Computed properties of SrHfNi2Bi2 (R3m)

The starting structure is that of LuPtBi (F-43m), with Pt replaced by Ni and Lu replaced by equal parts of Sr and Hf in one ordered arrangement.

We optimised the atoms and lattice with plane-wave PBEsol in VASP, keeping the symmetry. For comparison we relaxed it with the machine-learned potential SevenNet-l3i5.

Computing times, on virtual CPUs of a shared server
Method | k-points | One run
PBEsol (VASP) | 9×9×9 | 2 min on 4 CPUs
revTPSS (VASP) | 9×9×9 | 4.9 min on 6 CPUs
SevenNet-l3i5 | n/a | under 1 s on 1 CPU
One run is the wall time to compute the 6-atom cell from scratch, at fixed geometry with those k-points, plus any analysis of its bands, orbitals and charges, which differs between methods.

The density of states is a broadened average over interpolated bands, and can be 20% or more from the value at the Fermi level itself. The properties listed below are for a state with no moment on Ni.

The crystal is trigonal (R3m). Its primitive cell in JSON:
{"lattice_angstrom": [[4.4296, 0.0, 0.0], [-2.2148, -3.8362, 0.0], [0.0, 2.5575, -7.9805]], "species": ["Ni", "Ni", "Sr", "Hf", "Bi", "Bi"], "fractional": [[0.3534, 0.7067, 0.0601], [0.8854, 0.7707, 0.6561], [0.7525, 0.5049, 0.2574], [0.2525, 0.5051, 0.7576], [0.9955, 0.991, 0.9865], [0.5108, 0.0215, 0.5323]]}

Formation energy (eV/atom): PBEsol gives −0.453, SevenNet-l3i5 gives −0.431
Bulk modulus (GPa): SevenNet-l3i5 gives 41
Density of states within 0.4 eV of E_F (states/eV per atom): PBEsol gives 0.24

At 0 K, SevenNet-l3i5 finds no imaginary vibration in a supercell of 48 atoms.